Relaxed structures: CaMg3Al8

In CaMg3Al8, one Al atom in 24 (site 4 of 4) was replaced by Ga, Ge or Sn. All runs used one cell of 36 atoms, in which the atoms and the lattice relaxed.

Ga substituting for Al (site 4 of 4) in CaMg3Al8 (P3m1), 1 in 24, relaxed in r2SCAN:
36
Lattice="0.0076 -0.0044 -8.7628 -0.0052 -9.5136 -0.0048 -8.2312 4.7523 0.0096" pbc="T T T"
Al -1.34 -7.12 -7.101
Al -5.487 -4.799 -7.096
Al 0.003 -4.796 -7.095
Al -6.893 -2.363 -7.099
Al -4.08 -2.362 -7.099
Al -1.4 -2.364 -7.088
Al -2.741 -0.044 -7.099
Al -6.824 2.39 -7.085
Al -4.147 2.393 -7.099
Mg -2.731 -4.756 -5.469
Mg -5.476 -0.011 -5.475
Mg -8.225 4.737 -5.459
Al -5.492 -3.171 -4.919
Al -8.208 1.567 -4.891
Al -2.747 1.583 -4.919
Mg -0.007 -6.357 -4.401
Mg -5.482 -6.336 -4.396
Mg -2.74 -1.59 -4.39
Al -1.337 -8.741 -2.803
Al -2.745 -6.3 -2.799
Al -6.9 -3.993 -2.794
Al -4.083 -3.991 -2.798
Al -1.412 -3.986 -2.793
Al -5.481 -1.551 -2.798
Al -0.001 -1.542 -2.793
Ga -6.793 0.749 -2.786
Al -4.145 0.764 -2.798
Mg -0.017 -6.352 -1.206
Mg -5.491 -6.329 -1.201
Mg -2.749 -1.585 -1.206
Al -5.496 -3.167 -0.572
Al -0.007 -3.168 -0.576
Al -2.752 1.585 -0.572
Ca -2.744 -4.754 -0.015
Ca -5.497 0.001 -0.019
Ca -0.002 -0.005 -0.015

Ga substituting for Al (site 4 of 4) in CaMg3Al8 (P3m1), 1 in 24, relaxed in PBEsol:
36
Lattice="0.0075 -0.0043 -8.7354 -0.004 -9.5273 -0.0047 -8.2449 4.7602 0.0094" pbc="T T T"
Al -1.339 -7.13 -7.087
Al -5.495 -4.808 -7.082
Al 0.004 -4.805 -7.081
Al -6.905 -2.365 -7.085
Al -4.084 -2.365 -7.085
Al -1.403 -2.366 -7.074
Al -2.745 -0.046 -7.085
Al -6.832 2.394 -7.072
Al -4.155 2.398 -7.085
Mg -2.736 -4.763 -5.455
Mg -5.487 -0.009 -5.459
Mg 0.005 -0.014 -5.455
Al -5.5 -3.175 -4.904
Al -8.221 1.57 -4.877
Al -2.751 1.586 -4.904
Mg -0.004 -6.362 -4.382
Mg -5.492 -6.347 -4.378
Mg -2.744 -1.592 -4.374
Al -1.338 -8.755 -2.789
Al -2.75 -6.306 -2.786
Al -6.913 -3.997 -2.781
Al -4.086 -3.996 -2.784
Al -1.415 -3.993 -2.78
Al -5.492 -1.549 -2.784
Al 0 -1.543 -2.78
Ga -6.804 0.752 -2.771
Al -4.156 0.766 -2.784
Mg -0.014 -6.359 -1.19
Mg -5.5 -6.34 -1.185
Mg -2.753 -1.587 -1.188
Al -5.503 -3.172 -0.573
Al -0.005 -3.174 -0.577
Al -2.755 1.587 -0.573
Ca -2.747 -4.761 -0.017
Ca -5.505 0.002 -0.02
Ca -0.002 -0.005 -0.017

Ge substituting for Al (site 4 of 4) in CaMg3Al8 (P3m1), 1 in 24, relaxed in r2SCAN:
36
Lattice="0.008 -0.0046 -8.7272 0.0095 -9.5283 -0.005 -8.266 4.7724 0.0101" pbc="T T T"
Al -4.158 -7.12 -7.076
Al -1.333 -7.129 -7.074
Al -5.498 -4.798 -7.069
Al 0.007 -4.801 -7.057
Al -6.919 -2.356 -7.071
Al -4.098 -2.356 -7.077
Al -1.413 -2.359 -7.059
Al -2.758 -0.035 -7.077
Al -6.854 2.405 -7.047
Mg -5.481 -0.01 -5.46
Mg -2.727 -4.758 -5.445
Mg -8.258 4.751 -5.435
Al -5.507 -3.169 -4.902
Al -8.247 1.587 -4.861
Al -2.758 1.592 -4.902
Mg -0.002 -6.375 -4.382
Mg -5.486 -6.328 -4.377
Mg -2.746 -1.589 -4.373
Al -1.321 -8.75 -2.794
Al -2.752 -6.309 -2.786
Al -6.918 -3.98 -2.781
Al -4.088 -3.998 -2.789
Al -1.416 -3.993 -2.776
Al -5.477 -1.558 -2.787
Al 0.001 -1.539 -2.776
Ge -6.769 0.734 -2.795
Al -4.139 0.761 -2.787
Mg -0.023 -6.37 -1.199
Mg -5.501 -6.312 -1.194
Mg -2.766 -1.578 -1.195
Al -5.51 -3.161 -0.572
Al -0.005 -3.172 -0.572
Al -2.766 1.591 -0.572
Ca -2.743 -4.754 -0.011
Ca -5.528 0.017 -0.027
Ca -0.004 -0.009 -0.011

Ge substituting for Al (site 4 of 4) in CaMg3Al8 (P3m1), 1 in 24, relaxed in PBEsol:
36
Lattice="0.0073 -0.0042 -8.7112 0.0067 -9.5379 -0.0046 -8.2701 4.7747 0.0093" pbc="T T T"
Al -4.162 -7.128 -7.071
Al -1.336 -7.136 -7.069
Al -5.504 -4.806 -7.065
Al 0.007 -4.808 -7.052
Al -6.923 -2.361 -7.067
Al -4.1 -2.36 -7.072
Al -1.415 -2.361 -7.057
Al -2.759 -0.036 -7.072
Al -6.855 2.406 -7.043
Mg -5.49 -0.008 -5.451
Mg -2.735 -4.764 -5.441
Mg -8.264 4.759 -5.431
Al -5.511 -3.174 -4.893
Al -8.254 1.588 -4.857
Al -2.759 1.593 -4.893
Mg -0.001 -6.375 -4.37
Mg -5.496 -6.342 -4.365
Mg -2.751 -1.59 -4.363
Al -1.326 -8.761 -2.781
Al -2.755 -6.315 -2.776
Al -6.925 -3.987 -2.771
Al -4.092 -4.001 -2.777
Al -1.418 -3.998 -2.767
Al -5.487 -1.556 -2.775
Al 0.001 -1.54 -2.767
Ge -6.784 0.739 -2.777
Al -4.148 0.763 -2.775
Mg -0.018 -6.373 -1.184
Mg -5.506 -6.328 -1.179
Mg -2.765 -1.582 -1.18
Al -5.513 -3.168 -0.573
Al -0.001 -3.177 -0.574
Al -2.765 1.592 -0.573
Ca -2.746 -4.761 -0.014
Ca -5.528 0.014 -0.026
Ca -0.002 -0.008 -0.014

Sn substituting for Al (site 4 of 4) in CaMg3Al8 (P3m1), 1 in 24, relaxed in r2SCAN:
36
Lattice="-0.0193 0.0111 -8.7535 0.0729 -9.5534 0.0123 -8.3828 4.8398 -0.0246" pbc="T T T"
Al -1.329 -7.111 -7.09
Al -5.562 -4.763 -7.102
Al 0.009 -4.786 -7.08
Al -7.007 -2.29 -7.092
Al -4.158 -2.326 -7.109
Al -1.477 -2.318 -7.111
Al -2.811 0.009 -7.109
Al -6.979 2.469 -7.105
Al -4.266 2.457 -7.092
Mg -2.751 -4.752 -5.461
Mg -5.487 -0.002 -5.524
Mg -8.389 4.842 -5.486
Al -2.723 -7.922 -4.918
Al -5.556 -3.151 -4.93
Al -0.11 -3.107 -4.939
Mg 0.008 -6.4 -4.406
Mg -5.509 -6.276 -4.418
Mg -2.765 -1.574 -4.404
Sn -6.84 0.779 -2.877
Al -1.235 -8.715 -2.793
Al -2.735 -6.314 -2.78
Al -4.126 -4.042 -2.805
Al -1.465 -3.961 -2.782
Al -6.955 -3.944 -2.792
Al -5.395 -1.604 -2.786
Al -0.048 -1.506 -2.782
Al -4.054 0.718 -2.786
Mg -0.007 -6.385 -1.164
Mg -5.53 -6.271 -1.176
Mg -2.769 -1.572 -1.185
Al -2.719 -7.93 -0.554
Al -5.548 -3.149 -0.567
Al -0.034 -3.151 -0.546
Ca 0.064 -9.542 0.009
Ca -2.76 -4.754 -0.004
Ca -5.574 0.047 -0.026

Sn substituting for Al (site 4 of 4) in CaMg3Al8 (P3m1), 1 in 24, relaxed in PBEsol:
36
Lattice="-0.0178 0.0103 -8.7353 0.0646 -9.5663 0.0113 -8.3815 4.8391 -0.0227" pbc="T T T"
Al -1.332 -7.122 -7.082
Al -5.566 -4.778 -7.094
Al 0.01 -4.796 -7.073
Al -7.009 -2.302 -7.086
Al -4.159 -2.334 -7.101
Al -1.478 -2.323 -7.106
Al -2.809 0.004 -7.101
Al -6.974 2.464 -7.095
Al -4.262 2.456 -7.086
Mg -2.758 -4.76 -5.455
Mg -5.501 0 -5.516
Mg -8.389 4.843 -5.478
Al -2.73 -7.934 -4.909
Al -5.562 -3.16 -4.92
Al -0.113 -3.111 -4.929
Mg 0.009 -6.406 -4.393
Mg -5.515 -6.297 -4.404
Mg -2.773 -1.575 -4.392
Sn -6.846 0.776 -2.862
Al -1.244 -8.724 -2.78
Al -2.741 -6.323 -2.769
Al -4.134 -4.053 -2.792
Al -6.963 -3.957 -2.78
Al -1.471 -3.966 -2.77
Al -5.402 -1.607 -2.774
Al -0.051 -1.508 -2.77
Al -4.06 0.717 -2.774
Mg -0.001 -6.394 -1.153
Mg -5.531 -6.293 -1.165
Mg -2.77 -1.577 -1.17
Al -2.727 -7.941 -0.555
Al -5.554 -3.16 -0.566
Al -0.035 -3.156 -0.549
Ca 0.059 -9.557 0.005
Ca -2.762 -4.764 -0.006
Ca -5.571 0.04 -0.025
